Relaxed structures from a DFT study of interstitial C in ZrO2 (P42/nmc)

They can include metastable forms and reference structures, such as a clean host or a free molecule. Learned potentials proposed many of the starting structures, and made any amorphous part.

A periodic cell (CO40Zr20, charge +2), relaxed in r2SCAN:
61
Lattice="3.6008 7.2017 -5.2272 3.6008 7.2017 5.2272 7.2017 -3.6008 -5.2272" pbc="T T T"
O 9.945 2.805 -8.197
O 8.136 4.531 -7.645
Zr 9.983 4.485 -6.608
Zr 6.362 4.608 -6.547
O 9.853 2.688 -5.614
O 9.885 6.258 -5.552
O 13.275 9.776 -5.598
O 6.265 2.778 -5.465
O 6.152 6.404 -5.405
O 8.028 4.56 -5.069
C 7.331 -1.568 -5.018
O 8.151 8.092 -5.02
O 8.038 0.923 -4.927
O 4.454 4.463 -4.869
O 11.648 8.001 -4.882
Zr 8 2.787 -4.023
Zr 11.76 9.884 -3.985
Zr 4.501 2.583 -3.86
Zr 11.712 6.197 -3.907
Zr 8.136 6.304 -3.944
Zr 8.213 9.835 -3.939
Zr 4.583 6.2 -3.802
Zr 8.404 -0.592 -3.49
O 9.861 2.771 -3.091
O 9.897 6.063 -3.009
O 6.355 -0.794 -2.895
O 6.284 2.603 -2.848
O 6.333 6.308 -2.778
O 9.925 9.92 -2.807
O 2.705 2.68 -2.736
O 6.611 9.921 -2.601
O 7.953 4.433 -2.487
O 4.499 0.903 -2.367
O 8.203 7.98 -2.387
O 4.632 8.212 -2.441
O 4.489 4.548 -2.303
O 11.716 8.091 -2.321
O 8.135 11.919 -2.262
O 8.224 0.974 -2.205
Zr 9.772 4.198 -1.628
Zr 2.759 0.924 -1.353
Zr 6.339 0.871 -1.278
Zr 6.284 4.486 -1.258
Zr 6.394 8.02 -1.284
Zr 9.946 8.269 -1.312
Zr 2.662 4.42 -1.219
Zr 6.466 11.556 -1.104
O 10.028 6.125 -0.582
O 6.339 2.696 -0.212
O 6.297 6.266 -0.173
O 2.629 2.621 -0.06
O 6.364 9.761 -0.084
O 0.403 0.776 0.063
O 8.149 4.521 0.174
O 8.263 8.002 0.234
O 4.489 8.053 0.175
O 4.473 4.444 0.307
Zr 4.557 6.289 1.304
Zr 8.11 6.227 1.362
O 6.375 6.309 2.409
O 4.55 7.999 2.82

A periodic cell (CO40Zr20, charge +4), relaxed in r2SCAN:
61
Lattice="3.6008 7.2017 -5.2272 3.6008 7.2017 5.2272 7.2017 -3.6008 -5.2272" pbc="T T T"
O 9.683 2.746 -7.94
O 8.022 4.602 -7.592
Zr 6.287 4.383 -6.482
Zr 9.862 4.545 -6.498
O 6.314 6.374 -5.748
O 6.3 2.652 -5.398
O 9.905 2.723 -5.398
O 9.803 6.436 -5.363
O 13.623 9.983 -5.37
O 11.782 8.163 -5.05
O 8.068 0.905 -4.992
O 4.531 4.488 -4.969
O 8.089 4.491 -4.982
O 5.093 7.955 -4.819
O 7.452 7.981 -4.797
C 6.276 7.239 -4.651
Zr 4.607 2.62 -3.968
Zr 11.776 6.38 -3.965
Zr 8.142 -0.863 -3.89
Zr 8.12 2.69 -3.943
Zr 8.057 9.985 -3.85
Zr 4.161 6.167 -3.758
Zr 8.383 6.189 -3.804
Zr 11.544 9.862 -3.843
O 6.272 6.545 -3.454
O 2.755 2.746 -2.926
O 6.337 -0.906 -2.781
O 6.372 2.74 -2.755
O 9.857 2.74 -2.79
O 6.311 9.834 -2.814
O 10.037 6.256 -2.733
O 9.839 9.892 -2.727
O 8.195 0.84 -2.442
O 4.61 0.978 -2.377
O 8.014 4.67 -2.364
O 4.43 7.99 -2.366
O 11.675 8.072 -2.393
O 8.122 11.733 -2.383
O 4.486 4.639 -2.349
O 8.145 7.944 -2.342
Zr 2.722 1.09 -1.631
Zr 6.442 0.871 -1.428
Zr 9.803 4.45 -1.39
Zr 2.636 4.558 -1.253
Zr 6.285 8.136 -1.338
Zr 6.388 11.727 -1.254
Zr 6.202 4.334 -1.155
Zr 9.9 7.982 -1.24
O 6.205 6.285 -0.543
O 2.672 2.787 -0.293
O 6.364 9.893 -0.24
O 6.068 2.477 -0.106
O 10.062 6.089 -0.133
O 7.941 4.4 0.23
O 8.193 8.01 0.244
O 4.433 8.198 0.222
O 4.533 4.513 0.287
Zr 8.15 6.21 1.319
Zr 4.469 6.395 1.272
O 6.323 6.544 2.112
O 4.458 8.088 2.865

A periodic cell (CO40Zr20), relaxed in r2SCAN:
61
Lattice="3.6008 7.2017 -5.2272 3.6008 7.2017 5.2272 7.2017 -3.6008 -5.2272" pbc="T T T"
O 9.926 2.651 -8.104
O 8.102 4.403 -7.53
Zr 6.294 4.452 -6.53
Zr 9.909 4.524 -6.496
O 6.219 2.684 -5.46
O 9.956 2.693 -5.496
O 6.306 6.225 -5.482
O 13.588 10.001 -5.493
O 9.92 6.313 -5.423
O 4.441 4.494 -4.961
O 8.105 8.066 -4.951
O 8.013 0.97 -4.909
O 8.135 4.482 -4.923
O 11.771 8.125 -4.929
Zr 4.495 2.67 -3.937
Zr 8.069 2.711 -3.876
Zr 4.54 6.245 -3.891
Zr 8.13 6.299 -3.883
Zr 11.747 6.317 -3.948
Zr 8.11 9.849 -3.855
Zr 11.696 9.904 -3.873
Zr 8.02 -0.816 -3.745
O 9.843 2.496 -2.915
O 2.698 2.663 -2.894
O 6.331 6.29 -2.875
O 6.209 -0.953 -2.775
O 6.286 2.745 -2.834
O 9.971 6.288 -2.819
O 9.899 9.849 -2.841
O 6.302 9.865 -2.848
O 4.518 0.91 -2.394
O 4.521 4.545 -2.376
O 8.116 11.653 -2.35
O 8.037 0.848 -2.276
O 8.165 4.497 -2.298
O 4.476 8.078 -2.33
O 8.132 8.057 -2.319
O 11.727 8.137 -2.32
Zr 2.67 0.746 -1.459
Zr 2.756 4.568 -1.352
Zr 6.237 0.894 -1.257
Zr 6.339 4.457 -1.269
Zr 9.983 4.595 -1.323
Zr 6.301 8.105 -1.299
Zr 9.964 8.059 -1.258
Zr 6.31 11.762 -1.289
C 1.359 2.221 -0.537
O 2.706 2.637 -0.284
O 6.208 6.266 -0.271
O 6.277 9.912 -0.276
O 6.297 2.66 -0.22
O 9.676 6.283 -0.168
O 4.439 4.388 0.232
O 1.117 0.968 0.318
O 7.972 4.465 0.312
O 4.498 8.111 0.252
O 7.98 8.091 0.279
Zr 4.458 6.253 1.257
Zr 8.079 6.28 1.297
O 6.307 6.231 2.348
O 4.431 7.783 2.752

A periodic cell (CO40Zr20, charge +1, atomic moments summing to 0.7 μB), relaxed in r2SCAN:
61
Lattice="3.6008 7.2017 -5.2272 3.6008 7.2017 5.2272 7.2017 -3.6008 -5.2272" pbc="T T T"
O 9.93 2.657 -8.081
O 8.109 4.407 -7.545
Zr 6.302 4.419 -6.532
Zr 9.907 4.538 -6.48
O 9.93 2.709 -5.469
O 6.267 6.22 -5.492
O 13.646 10.002 -5.469
O 6.254 2.665 -5.447
O 9.912 6.329 -5.402
O 4.452 4.468 -4.971
O 8.049 8.082 -4.995
O 8.035 0.933 -4.885
O 8.113 4.499 -4.938
O 11.773 8.139 -4.92
Zr 4.493 2.655 -3.944
Zr 8.064 2.727 -3.886
Zr 4.532 6.223 -3.894
Zr 8.136 6.311 -3.88
Zr 11.758 6.316 -3.947
Zr 8.128 9.852 -3.853
Zr 11.702 9.909 -3.859
Zr 8.002 -0.767 -3.648
O 9.834 2.535 -2.88
O 2.71 2.646 -2.891
O 6.326 6.318 -2.88
O 6.302 9.886 -2.866
O 6.286 2.724 -2.818
O 9.969 6.283 -2.814
O 9.901 9.862 -2.824
O 6.205 -0.947 -2.743
O 4.538 0.884 -2.421
O 4.53 4.555 -2.396
O 8.121 11.672 -2.363
O 8.149 4.515 -2.323
O 4.472 8.106 -2.345
O 8.137 8.062 -2.342
O 11.725 8.136 -2.313
O 8.045 0.841 -2.248
Zr 2.746 0.647 -1.509
Zr 2.76 4.605 -1.359
Zr 6.338 4.459 -1.283
Zr 9.972 4.589 -1.334
Zr 9.96 8.04 -1.255
Zr 6.299 8.089 -1.302
Zr 6.341 11.766 -1.27
Zr 6.242 0.912 -1.231
C 1.336 2.171 -0.548
O 2.597 2.642 -0.323
O 6.212 6.251 -0.269
O 6.27 9.906 -0.284
O 6.27 2.676 -0.194
O 9.695 6.281 -0.149
O 4.378 4.379 0.221
O 1.127 1.028 0.297
O 8.013 4.448 0.275
O 4.491 8.105 0.253
O 7.985 8.08 0.255
Zr 4.436 6.249 1.263
Zr 8.089 6.26 1.27
O 6.317 6.221 2.334
O 4.468 7.789 2.773

A periodic cell (CO40Zr20, charge +3, atomic moments summing to 0.8 μB), relaxed in r2SCAN:
61
Lattice="3.6008 7.2017 -5.2272 3.6008 7.2017 5.2272 7.2017 -3.6008 -5.2272" pbc="T T T"
O 9.916 2.742 -8.063
O 8.129 4.612 -7.656
Zr 9.97 4.417 -6.555
Zr 6.368 4.611 -6.525
O 9.898 6.287 -5.843
O 9.859 2.664 -5.469
O 13.439 9.819 -5.492
O 6.303 2.775 -5.423
O 6.161 6.425 -5.392
O 8.072 4.552 -5.066
O 8.186 8.122 -5.027
O 7.551 -2.646 -4.937
O 8.045 0.903 -4.918
O 4.492 4.469 -4.89
O 11.625 8.072 -4.874
C 6.884 -1.495 -4.774
Zr 8.037 2.787 -4.002
Zr 11.782 9.945 -3.965
Zr 4.546 2.625 -3.894
Zr 11.783 6.239 -3.882
Zr 8.094 6.325 -3.941
Zr 8.277 9.871 -3.903
Zr 4.526 6.226 -3.818
O 6.401 -1.163 -3.552
Zr 8.522 -0.68 -3.611
O 9.909 6.009 -3.151
O 9.845 2.668 -2.918
O 6.304 2.615 -2.787
O 6.318 6.323 -2.79
O 9.996 9.912 -2.768
O 2.802 2.628 -2.738
O 6.643 9.872 -2.616
O 8.001 4.445 -2.486
O 4.611 0.723 -2.417
O 8.241 7.969 -2.396
O 4.617 8.23 -2.379
O 4.499 4.561 -2.322
O 11.732 7.963 -2.303
O 8.16 11.812 -2.29
O 8.194 0.776 -2.241
Zr 9.838 4.272 -1.579
Zr 2.843 0.901 -1.377
Zr 6.312 4.512 -1.305
Zr 6.408 8.073 -1.287
Zr 9.972 8.271 -1.303
Zr 6.372 0.999 -1.208
Zr 2.69 4.424 -1.227
Zr 6.451 11.618 -1.15
O 9.86 6.207 -0.61
O 6.335 2.761 -0.156
O 6.3 6.275 -0.176
O 2.644 2.613 -0.087
O 6.317 9.837 -0.103
O 8.131 4.496 0.154
O 4.479 8.053 0.236
O 8.172 8.073 0.209
O 4.454 4.455 0.298
Zr 4.46 6.28 1.312
Zr 7.894 6.267 1.273
O 6.269 6.323 2.429
O 4.554 8.041 2.903

A periodic cell (CO40Zr20, charge +4), relaxed in r2SCAN:
61
Lattice="3.6008 7.2017 -5.2272 3.6008 7.2017 5.2272 7.2017 -3.6008 -5.2272" pbc="T T T"
O 9.791 2.639 -7.985
O 8.121 4.562 -7.685
Zr 6.301 4.472 -6.539
Zr 9.883 4.5 -6.534
O 6.578 6.226 -5.674
O 9.796 6.397 -5.455
O 6.242 2.714 -5.388
O 9.967 2.68 -5.397
O 13.705 10.131 -5.332
O 8.041 1.009 -5.094
O 8.164 4.383 -5.094
O 11.79 8.199 -5.107
O 4.504 4.54 -4.978
O 5.133 8.012 -4.691
O 7.479 8.187 -4.689
Zr 8.028 -0.735 -4.086
Zr 8.177 6.128 -4.092
Zr 8.107 2.694 -3.959
Zr 4.6 2.643 -3.933
Zr 11.756 6.385 -3.912
C 6.306 8.102 -3.927
Zr 11.704 9.9 -3.892
Zr 4.333 6.225 -3.764
Zr 8.277 9.974 -3.759
O 6.39 6.931 -3.163
O 6.22 9.274 -3.164
O 2.768 2.69 -2.966
O 6.34 -0.894 -2.875
O 9.856 6.31 -2.872
O 10.021 9.959 -2.752
O 6.407 2.613 -2.74
O 9.811 2.787 -2.745
O 8.335 0.701 -2.522
O 7.878 4.7 -2.52
O 11.688 8.039 -2.458
O 4.604 4.609 -2.398
O 8.008 11.596 -2.395
O 4.579 0.909 -2.267
O 4.428 7.838 -2.187
O 8.175 8.385 -2.171
Zr 6.509 0.811 -1.494
Zr 2.703 0.9 -1.468
Zr 9.703 4.588 -1.501
Zr 2.707 4.52 -1.32
Zr 9.929 8.095 -1.306
Zr 6.302 8.104 -1.158
Zr 6.215 4.297 -1.126
Zr 6.393 11.905 -1.124
O 2.425 2.772 -0.449
O 6.305 9.975 -0.351
O 6.287 6.226 -0.349
O 10.011 6.199 -0.227
O 6.108 2.473 -0.099
O 8.016 4.403 0.119
O 4.499 4.455 0.25
O 8.086 8.034 0.343
O 4.51 8.163 0.334
Zr 8.051 6.206 1.312
Zr 4.417 6.349 1.283
O 6.24 6.321 2.265
O 4.43 8.125 2.945

A periodic cell (CO40Zr20, charge +2), relaxed in r2SCAN:
61
Lattice="3.6008 7.2017 -5.2272 3.6008 7.2017 5.2272 7.2017 -3.6008 -5.2272" pbc="T T T"
O 9.901 2.618 -8.021
O 8.11 4.492 -7.584
Zr 6.291 4.514 -6.53
Zr 9.908 4.534 -6.491
O 6.215 2.746 -5.471
O 6.235 6.267 -5.476
O 10.007 6.323 -5.452
O 9.9 2.728 -5.422
O 13.624 10.058 -5.375
O 8.281 8.128 -5.064
O 8.008 1.065 -4.987
O 4.406 4.502 -4.952
O 8.104 4.562 -4.977
O 11.786 8.186 -4.975
Zr 4.577 2.653 -3.965
Zr 7.826 -0.598 -3.879
Zr 8.14 2.825 -3.904
Zr 11.706 6.328 -3.932
Zr 8.122 6.383 -3.948
Zr 8.332 9.892 -3.907
Zr 11.791 9.965 -3.9
Zr 4.525 6.253 -3.831
O 6.206 9.362 -3.574
O 2.753 2.668 -3.045
O 6.366 6.313 -2.851
O 6.21 -0.903 -2.783
O 6.356 2.683 -2.832
O 9.891 2.683 -2.784
O 9.887 6.318 -2.849
O 10.014 9.888 -2.822
O 8.181 0.784 -2.36
O 4.585 0.907 -2.445
O 4.541 4.529 -2.368
O 8.127 4.507 -2.368
O 11.71 8.04 -2.364
O 8.123 8.189 -2.401
O 8.041 11.524 -2.381
O 4.459 7.959 -2.24
Zr 2.786 0.814 -1.499
Zr 6.332 0.923 -1.267
Zr 6.34 4.497 -1.33
Zr 2.714 4.582 -1.343
Zr 9.902 4.588 -1.333
Zr 6.287 8.024 -1.314
Zr 9.92 8.156 -1.341
Zr 6.346 11.859 -1.183
O 6.233 9.911 -0.578
O 2.223 2.656 -0.533
O 6.33 2.758 -0.195
O 6.23 6.228 -0.225
O 9.909 6.365 -0.203
O 4.314 4.403 0.237
O 8.127 4.531 0.226
O 8.02 8.07 0.213
O 4.532 8.083 0.33
C 2.251 1.567 0.423
O 0.925 1.054 0.488
Zr 4.434 6.28 1.285
Zr 8.038 6.291 1.289
O 6.261 6.238 2.362
O 4.482 8.081 2.9

A periodic cell (CO40Zr20, charge +1, atomic moments summing to 0.7 μB), relaxed in r2SCAN:
61
Lattice="3.6008 7.2017 -5.2272 3.6008 7.2017 5.2272 7.2017 -3.6008 -5.2272" pbc="T T T"
O 9.975 2.773 -8.094
O 8.091 4.502 -7.358
Zr 6.213 4.483 -6.575
Zr 9.994 4.5 -6.618
O 9.697 6.268 -5.557
O 6.542 2.739 -5.503
O 9.758 2.728 -5.466
O 6.448 6.245 -5.449
O 13.553 9.766 -5.391
O 8.085 0.744 -5.064
O 11.647 8.091 -5.051
O 8.067 8.254 -5.077
O 4.583 4.428 -4.994
O 8.242 4.481 -4.073
Zr 8.117 -1.017 -3.956
Zr 11.711 6.307 -3.966
Zr 8.022 2.366 -3.891
Zr 4.444 2.653 -3.945
Zr 4.557 6.187 -3.9
Zr 8.129 6.605 -3.934
Zr 11.726 9.846 -3.886
Zr 8.106 9.991 -3.928
O 10.002 6.801 -3.061
O 6.312 -1.033 -2.951
O 6.17 2.435 -2.934
O 9.903 2.476 -2.871
O 2.677 2.638 -2.888
O 6.285 9.92 -2.913
O 9.902 9.908 -2.887
O 6.34 6.235 -2.8
C 8.5 4.677 -2.741
O 4.433 0.75 -2.385
O 8.039 0.785 -2.41
O 4.494 4.47 -2.378
O 4.586 8.088 -2.412
O 8.064 8.176 -2.409
O 11.809 8.245 -2.381
O 8.075 11.611 -2.378
O 7.977 3.681 -1.967
Zr 9.956 8.104 -1.361
Zr 6.239 11.663 -1.358
Zr 2.664 0.875 -1.335
Zr 6.226 0.935 -1.305
Zr 2.69 4.531 -1.283
Zr 6.334 8.098 -1.317
Zr 6.174 4.576 -1.19
Zr 9.946 4.39 -1.1
O 2.683 2.7 -0.304
O 9.909 6.269 -0.345
O 6.284 9.878 -0.27
O 6.25 2.735 -0.246
O 6.331 6.346 -0.193
O 0.953 0.789 0.214
O 4.489 4.585 0.22
O 4.43 8.118 0.194
O 8.17 8.108 0.195
O 8.146 4.493 0.413
Zr 8.076 6.326 1.343
Zr 4.42 6.384 1.335
O 6.211 6.265 2.372
O 4.407 8.113 2.825

A periodic cell (CO40Zr20), relaxed in r2SCAN:
61
Lattice="3.6008 7.2017 -5.2272 3.6008 7.2017 5.2272 7.2017 -3.6008 -5.2272" pbc="T T T"
O 9.986 2.635 -8.039
O 8.194 4.446 -7.588
Zr 6.385 4.475 -6.553
Zr 9.965 4.478 -6.48
O 10.005 2.674 -5.459
O 10.028 6.291 -5.457
O 13.439 9.977 -5.451
O 6.321 6.252 -5.422
C 6.511 2.642 -5.327
O 8.334 4.544 -4.953
O 8.188 8.017 -4.972
O 8.436 0.798 -4.899
O 4.285 4.594 -4.882
O 11.7 8.118 -4.925
Zr 4.242 2.712 -3.953
Zr 8.409 2.676 -3.975
Zr 8.122 9.855 -3.966
Zr 8.174 -0.91 -3.872
O 6.318 2.697 -3.866
Zr 4.528 6.338 -3.905
Zr 8.053 6.258 -3.886
Zr 11.638 6.306 -3.904
Zr 11.797 9.91 -3.904
O 9.939 9.906 -3.013
O 6.37 -0.873 -2.811
O 2.588 2.685 -2.785
O 10.026 2.746 -2.799
O 6.275 6.21 -2.812
O 9.871 6.218 -2.83
O 6.369 9.981 -2.811
O 4.601 1.07 -2.352
O 8.042 8.001 -2.42
O 8.111 1.073 -2.341
O 4.567 4.245 -2.315
O 8.065 4.358 -2.35
O 4.561 8.122 -2.326
O 11.701 8.129 -2.324
O 8.165 11.871 -2.337
Zr 9.855 8.08 -1.371
Zr 6.366 0.823 -1.26
Zr 2.77 0.858 -1.303
Zr 2.723 4.422 -1.281
Zr 9.9 4.523 -1.305
Zr 6.377 11.775 -1.29
Zr 6.299 4.569 -1.246
Zr 6.332 8.12 -1.249
O 8.887 9.924 -0.782
O 6.311 2.689 -0.467
O 2.859 2.607 -0.228
O 6.225 6.313 -0.218
O 9.933 6.336 -0.204
O 6.224 9.92 -0.21
O 0.941 0.916 0.297
O 4.554 4.481 0.307
O 8.075 4.548 0.272
O 7.963 8.023 0.292
O 4.51 8.101 0.325
Zr 8.217 6.302 1.327
Zr 4.64 6.288 1.372
O 6.451 6.373 2.404
O 4.542 8.065 2.951

A periodic cell (CO40Zr20), relaxed in r2SCAN:
61
Lattice="3.6008 7.2017 -5.2272 3.6008 7.2017 5.2272 7.2017 -3.6008 -5.2272" pbc="T T T"
O 9.984 2.588 -8.205
O 8.146 4.531 -7.546
Zr 6.362 4.56 -6.496
Zr 9.877 4.653 -6.481
O 13.165 9.923 -5.622
O 9.91 2.747 -5.55
O 9.622 6.463 -5.481
O 6.225 2.785 -5.448
O 6.351 6.332 -5.408
O 11.699 8.03 -5.058
O 8.037 0.969 -5.005
O 8.094 4.499 -4.941
O 4.438 4.641 -4.912
O 7.58 8.313 -4.631
Zr 8.124 -1.022 -4.12
Zr 11.808 9.85 -3.964
Zr 8.174 2.702 -3.927
Zr 4.546 2.779 -3.931
Zr 11.745 6.315 -3.918
Zr 4.682 6.488 -3.881
Zr 8.406 10.11 -3.856
Zr 8.075 6.284 -3.809
C 6.381 8.377 -3.798
O 6.449 9.662 -3.106
O 2.717 2.612 -2.995
O 6.336 -0.88 -2.877
O 6.395 2.564 -2.865
O 9.972 2.706 -2.922
O 9.942 6.145 -2.935
O 10.045 9.925 -2.765
O 6.278 6.007 -2.697
O 8.294 0.746 -2.46
O 4.443 8.114 -2.383
O 11.703 8.07 -2.43
O 4.518 4.234 -2.257
O 8.084 4.452 -2.347
O 8.127 11.588 -2.321
O 4.518 0.861 -2.168
O 8.262 7.912 -2.243
Zr 6.493 0.875 -1.482
Zr 9.938 4.522 -1.441
Zr 2.709 4.578 -1.389
Zr 6.371 8.058 -1.446
Zr 2.687 0.936 -1.316
Zr 6.314 4.491 -1.219
Zr 9.979 8.162 -1.185
Zr 6.355 11.76 -1.237
O 2.361 2.782 -0.495
O 6.401 9.884 -0.385
O 9.888 6.288 -0.281
O 6.201 2.558 -0.194
O 6.258 6.37 -0.209
O 0.58 0.769 0.057
O 4.396 8.207 0.182
O 7.902 4.506 0.342
O 4.514 4.555 0.272
O 8.188 8.108 0.382
Zr 4.549 6.445 1.236
Zr 8.103 6.314 1.353
O 6.288 6.262 2.399
O 4.548 8.066 2.76

A periodic cell (CO40Zr20), relaxed in r2SCAN:
61
Lattice="3.6008 7.2017 -5.2272 3.6008 7.2017 5.2272 7.2017 -3.6008 -5.2272" pbc="T T T"
O 9.986 2.745 -8.084
O 8.105 4.46 -7.384
Zr 6.225 4.457 -6.598
Zr 9.981 4.526 -6.589
O 6.591 2.73 -5.543
O 9.735 2.761 -5.479
O 6.451 6.216 -5.483
O 9.715 6.266 -5.517
O 13.592 9.754 -5.393
O 8.125 0.741 -5.057
O 4.605 4.411 -5.023
O 11.604 8.122 -5.034
O 8.053 8.197 -5.045
O 8.135 4.483 -3.975
Zr 11.689 6.33 -3.963
Zr 8.109 10.013 -3.998
Zr 8.087 -1.008 -3.934
Zr 8.069 2.39 -3.888
Zr 4.434 2.672 -3.92
Zr 4.533 6.175 -3.948
Zr 8.096 6.573 -3.868
Zr 11.744 9.864 -3.864
O 6.189 2.413 -2.977
O 9.981 6.676 -2.982
O 6.279 -0.978 -2.926
O 9.951 2.493 -2.885
O 2.662 2.662 -2.896
O 6.248 6.41 -2.851
O 6.294 9.893 -2.932
O 9.91 9.895 -2.926
C 8.3 4.668 -2.539
O 4.416 0.779 -2.386
O 8.056 0.772 -2.405
O 4.537 4.455 -2.413
O 4.528 8.182 -2.379
O 8.094 8.166 -2.377
O 11.804 8.217 -2.384
O 8.084 11.585 -2.396
O 8.029 3.469 -1.852
Zr 6.257 11.667 -1.384
Zr 2.66 0.864 -1.313
Zr 6.212 0.954 -1.305
Zr 2.738 4.542 -1.291
Zr 6.337 4.594 -1.315
Zr 6.319 8.126 -1.343
Zr 9.967 8.087 -1.345
Zr 9.921 4.375 -1.154
O 2.74 2.702 -0.329
O 6.127 2.749 -0.297
O 9.899 6.26 -0.296
O 6.271 9.912 -0.274
O 6.38 6.358 -0.236
O 0.992 0.805 0.235
O 4.436 4.625 0.209
O 4.464 8.123 0.207
O 8.18 8.142 0.2
O 8.124 4.488 0.397
Zr 4.463 6.379 1.31
Zr 8.085 6.354 1.298
O 6.237 6.243 2.345
O 4.431 8.095 2.836

A periodic cell (CO96Zr48, charge +2), relaxed in r2SCAN:
145
Lattice="0 -7.2017 10.4544 7.2017 -10.8025 0 7.2017 10.8025 0" pbc="T T T"
O 7.513 -10.018 0.122
C 7.268 -8.761 0.241
O 4.483 0.875 0.212
O 11.728 0.94 0.238
O 8.089 4.498 0.243
O 4.667 -6.347 0.284
O 11.55 -2.763 0.275
O 8.126 -2.653 0.252
O 4.363 -2.628 0.28
O 8.101 0.925 0.272
O 4.419 4.449 0.288
O 8.097 8.06 0.259
O 7.976 -6.237 0.351
Zr 11.723 -0.927 1.238
Zr 4.505 -4.485 1.312
Zr 11.735 -4.529 1.321
Zr 8.131 -4.404 1.33
Zr 8.15 -0.87 1.322
Zr 4.579 2.64 1.266
Zr 8.106 2.72 1.315
Zr 8.126 6.265 1.299
Zr 0.971 -1.014 1.362
Zr 4.56 -0.886 1.352
Zr 11.646 2.688 1.377
Zr 8.337 -7.745 1.751
O 13.538 -0.776 2.268
O 6.309 2.743 2.341
O 6.364 6.441 2.31
O 6.296 -7.943 2.373
O 6.307 -4.477 2.354
O 9.93 -4.451 2.362
O 2.686 -4.424 2.36
O 6.344 -0.9 2.355
O 2.731 -0.849 2.37
O 9.934 -0.843 2.357
O 9.89 2.724 2.388
O 10.173 -7.956 2.544
O 8.199 -9.726 2.807
O 4.553 0.871 2.849
O 4.45 -6.219 2.884
O 4.526 -2.673 2.888
O 8.134 -2.668 2.872
O 0.933 -2.563 2.89
O 11.74 -2.616 2.867
O 8.12 0.926 2.875
O 11.729 0.99 2.883
O 8.118 4.534 2.851
O 4.601 4.718 2.921
O 8.162 -6.153 3.039
Zr 6.357 -9.874 3.867
Zr 2.682 -6.278 3.949
Zr 2.739 -2.705 3.942
Zr 6.336 -2.685 3.932
Zr 9.946 -2.662 3.898
Zr 13.52 -2.686 3.92
Zr 2.771 0.901 3.946
Zr 6.343 0.896 3.929
Zr 9.927 0.901 3.926
Zr 6.351 4.507 3.944
Zr 6.234 -6.265 3.95
Zr 10.065 -6.217 4.021
O 6.344 -11.655 4.919
O 13.533 -4.479 4.925
O 6.32 2.698 4.922
O 6.325 -8.089 4.963
O 9.899 -8.075 5.017
O 2.718 -4.495 4.987
O 6.284 -4.471 4.985
O 9.947 -4.426 5.007
O 2.698 -0.894 4.972
O 6.305 -0.886 4.966
O 9.925 -0.894 4.972
O 9.9 2.712 4.981
O 8.128 -9.89 5.449
O 4.511 -9.896 5.483
O 4.528 -6.303 5.483
O 11.705 -6.298 5.481
O 0.903 -2.703 5.519
O 4.484 -2.693 5.504
O 8.096 -2.69 5.483
O 11.76 -2.668 5.483
O 4.472 0.883 5.459
O 8.124 0.89 5.48
O 8.114 4.501 5.474
O 8.123 -6.269 5.56
Zr 8.092 -11.673 6.503
Zr 4.521 -8.113 6.514
Zr 8.094 -8.088 6.513
Zr 11.577 -8.132 6.493
Zr 4.49 -4.486 6.538
Zr 8.095 -4.476 6.543
Zr 11.67 -4.456 6.526
Zr 4.45 -0.906 6.545
Zr 8.094 -0.902 6.531
Zr 11.688 -0.879 6.528
Zr 8.15 2.698 6.502
Zr 0.855 -4.497 6.551
O 13.446 -4.697 7.468
O 6.258 2.642 7.455
O 6.295 -11.788 7.576
O 9.856 -11.768 7.582
O 9.839 -8.234 7.591
O 2.74 -8.143 7.585
O 6.3 -8.095 7.591
O 2.684 -4.559 7.612
O 6.3 -4.488 7.587
O 9.887 -4.477 7.614
O 6.277 -0.953 7.566
O 9.904 -0.901 7.581
O 11.54 -6.419 8.012
O 8.05 -9.972 8.09
O 4.506 -9.925 8.11
O 0.896 -6.416 8.084
O 4.52 -6.301 8.073
O 8.106 -6.309 8.131
O 4.452 -2.749 8.13
O 8.093 -2.686 8.104
O 11.709 -2.746 8.108
O 4.466 0.832 8.078
O 8.085 0.881 8.1
O 8.051 -13.635 8.164
Zr 13.358 -6.612 8.849
Zr 6.298 -9.83 9.126
Zr 2.75 -6.29 9.063
Zr 6.316 -6.311 9.138
Zr 6.277 -2.736 9.118
Zr 9.887 -2.71 9.124
Zr 6.269 0.767 9.093
Zr 6.276 -13.333 9.164
Zr 2.688 -9.885 9.167
Zr 9.873 -9.923 9.16
Zr 9.86 -6.27 9.202
Zr 2.65 -2.757 9.196
O 6.37 -15.476 9.904
O 13.258 -8.276 10.058
O 9.809 -11.756 10.178
O 6.227 -11.586 10.2
O 6.293 -8.088 10.212
O 9.906 -8.079 10.193
O 2.467 -8.002 10.193
O 6.287 -4.516 10.191
O 9.913 -4.471 10.246
O 6.234 -0.958 10.189
O 9.956 -0.937 10.188
O 2.559 -4.592 10.312
